Relaxed structures: PtNi2Si3

In PtNi2Si3, a fraction x of the Pt atoms was replaced by Ru. Every composition used one cell of 12 atoms with 2 of these sites, and the atoms and the lattice relaxed.

PtNi2Si3 (P-4m2), relaxed in LDA (VASP):
{"group": "P-4m2", "cell": {"a": 3.757, "c": 5.657}, "sites": [["Ni", "2g", 0, 0.5, 0.7843], ["Pt", "1c", 0.5, 0.5, 0.5], ["Si", "1a", 0, 0, 0], ["Si", "1b", 0.5, 0.5, 0], ["Si", "1d", 0, 0, 0.5]]}

RuNi2Si3 (P-4m2), relaxed in LDA (VASP) (doubtful):
{"group": "P-4m2", "cell": {"a": 3.683, "c": 5.74}, "sites": [["Ni", "2g", 0, 0.5, 0.775], ["Ru", "1c", 0.5, 0.5, 0.5], ["Si", "1a", 0, 0, 0], ["Si", "1b", 0.5, 0.5, 0], ["Si", "1d", 0, 0, 0.5]]}
